MnGeS2 (C2/m)

This crystal was derived from MnSnS2 (R-3m; itself made from MnS by substitution) by replacing Sn by Ge.

Method
The geometry is from PBE (VASP, 500 eV cutoff) under symmetry constraints. Single-point runs followed with TPSS (VASP). Values from the machine-learned potential PET-OMat-S follow a separate relaxation.

Computing times, on virtual CPUs of a shared server
Method | k-points | One run
PBE (VASP) | 10×6×6 | 3.1 min on 8 CPUs
TPSS (VASP) | 10×6×6 | 6.1 min on 8 CPUs
PET-OMat-S | n/a | under 1 s on 1 CPU
One run is the wall time to compute the 8-atom cell from scratch, at fixed geometry with those k-points, plus any analysis of its bands, orbitals and charges, which differs between methods.

The relaxed crystal lies within 0.1 Å of the higher symmetry R-3m. In a test of crystals so near a higher symmetry, about one in twenty had stopped over 1 meV per atom short of its minimum. The formation energy's elemental references include antiferromagnetic fcc Mn and the S8 molecule. Bulk MnGeS2 was computed with one antiparallel order, which can lower its symmetry. At its relaxed geometry under PBE, the parallel order ends about 45 meV per magnetic atom higher, and no other order was tried.

Structure
The crystal is monoclinic (C2/m). Its 8-atom cell in fractional coordinates:
a, b, c = 3.735, 6.474, 6.535 Å; α, β, γ = 70.45°, 90°, 90°
S 0 0.7568 0.7326
S 0 0.2432 0.2674
S 0.5 0.2568 0.7326
S 0.5 0.7432 0.2674
Mn 0.5 0 0.5
Mn 0 0.5 0.5
Ge 0 0 0
Ge 0.5 0.5 0

Mn has 6 S at 2.58 to 2.60 Å; Ge has 6 S at 2.71 to 2.72 Å.

Properties
Method | Band gap (eV) | Formation energy (eV/atom) | Volume per atom (Å³) | Bulk modulus (GPa)
PBE | 0.16 | −0.350 | 18.61 | n/a
PET-OMat-S | n/a | −0.359 | 18.63 | 62
TPSS | 0.33 | n/a | n/a | n/a

Stability
At 0 K, PET-OMat-S finds no imaginary vibration in a supercell of 64 atoms.